Relaxed structures: CuAlO2

Superlattices of CuAlO2 and AgAlO2 were built with (0001) interfaces. Each has n planes of Cu and then n of Ag, and n was varied. Each stands free: its atoms and lattice relaxed, so the two kinds of layer share one in-plane lattice. The two pure crystals are given unstrained, in the same structure.

CuAlO2 (R-3m), relaxed in r2SCAN (VASP):
{"group": "R-3m", "cell": {"a": 2.843, "c": 16.972}, "sites": [["Al", "3b", 0, 0, 0.5], ["Cu", "3a", 0, 0, 0], ["O", "6c", 0, 0, 0.11]]}

CuAgAl2O4 (R-3m), 1 + 1 superlattice, relaxed in PBEsol (Quantum ESPRESSO):
{"group": "R-3m", "cell": {"a": 2.867, "c": 35.234}, "sites": [["Ag", "3a", 0, 0, 0], ["Al", "6c", 0, 0, 0.2466], ["Cu", "3b", 0, 0, 0.5], ["O", "6c", 0, 0, 0.0595], ["O", "6c", 0, 0, 0.4474]]}

CuAgAl2O4 (R-3m), 2 + 2 superlattice, relaxed in r2SCAN (VASP):
{"group": "R-3m", "cell": {"a": 2.863, "c": 70.69}, "sites": [["Ag", "6c", 0, 0, 0.3767], ["Al", "3a", 0, 0, 0], ["Al", "3b", 0, 0, 0.5], ["Al", "6c", 0, 0, 0.2465], ["Cu", "6c", 0, 0, 0.1267], ["O", "6c", 0, 0, 0.1003], ["O", "6c", 0, 0, 0.1531], ["O", "6c", 0, 0, 0.3469], ["O", "6c", 0, 0, 0.4066]]}

CuAgAl2O4 (R-3m), 2 + 2 superlattice, relaxed in PBEsol (Quantum ESPRESSO):
{"group": "R-3m", "cell": {"a": 2.867, "c": 70.467}, "sites": [["Ag", "6c", 0, 0, 0.1233], ["Al", "3a", 0, 0, 0], ["Al", "3b", 0, 0, 0.5], ["Al", "6c", 0, 0, 0.2534], ["Cu", "6c", 0, 0, 0.3733], ["O", "6c", 0, 0, 0.0936], ["O", "6c", 0, 0, 0.153], ["O", "6c", 0, 0, 0.347], ["O", "6c", 0, 0, 0.3996]]}

AgAlO2 (R-3m), relaxed in r2SCAN (VASP):
{"group": "R-3m", "cell": {"a": 2.879, "c": 18.381}, "sites": [["Ag", "3a", 0, 0, 0], ["Al", "3b", 0, 0, 0.5], ["O", "6c", 0, 0, 0.1148]]}

AgAlO2 (R-3m), relaxed in PBEsol (Quantum ESPRESSO):
{"group": "R-3m", "cell": {"a": 2.883, "c": 18.316}, "sites": [["Ag", "3a", 0, 0, 0], ["Al", "3b", 0, 0, 0.5], ["O", "6c", 0, 0, 0.1143]]}
